ScInAlN3 (P21/m)

ScInAlN3 was built from ScInGaN3 (P21/m; itself made from ScN by substitution) by replacing Ga by Al.

PBE: plane-wave DFT (VASP), gave the structure
MACE-MPA-0+D3(BJ): machine-learned potential, relaxed for itself

Computing times, on virtual CPUs of a shared server
Method | k-points | One run
PBE (VASP) | 5×8×3 | 4.5 min on 1 CPU
MACE-MPA-0+D3(BJ) | n/a | under 1 s on 1 CPU
One run is the wall time to compute the 12-atom cell from scratch, at fixed geometry with those k-points, plus any analysis of its bands, orbitals and charges, which differs between methods.

In PBE, the valence edge lies off the points of symmetry and was only roughly located, which at times puts the hole mass 10% or more off.

The crystal is monoclinic (P21/m). Its primitive cell in POSCAR format:
ScInAlN3
1.0
5.5023 0 -0.021
0 3.1545 0
-0.0291 0 7.6271
N Sc Al In
6 2 2 2
Direct
0.2165 0.75 0.5095
0.7835 0.25 0.4905
0.6034 0.75 0.1661
0.3966 0.25 0.8339
0.0689 0.25 0.1741
0.9311 0.75 0.8259
0.7543 0.25 0.0009
0.2457 0.75 0.9991
0.0803 0.25 0.665
0.9197 0.75 0.335
0.5847 0.75 0.666
0.4153 0.25 0.334

Sc has 6 N at 2.17 to 2.34 Å; Al has 6 N at 2.10 to 2.16 Å; In has 6 N at 2.26 to 2.35 Å.

At 0 K, MACE-MPA-0+D3(BJ) finds no imaginary vibration in a supercell of 48 atoms.

Band gap (eV): PBE gives 1.72
Formation energy (eV/atom): PBE gives −0.825, MACE-MPA-0+D3(BJ) gives −1.052
Volume per atom (Å³): PBE gives 11.03, MACE-MPA-0+D3(BJ) gives 10.73
Bulk modulus (GPa): MACE-MPA-0+D3(BJ) gives 223
Harmonic-mean hole mass (m_e): PBE gives 0.66

In PBE the gap is indirect; the valence edge is mainly N p; the conduction edge is mainly Sc d.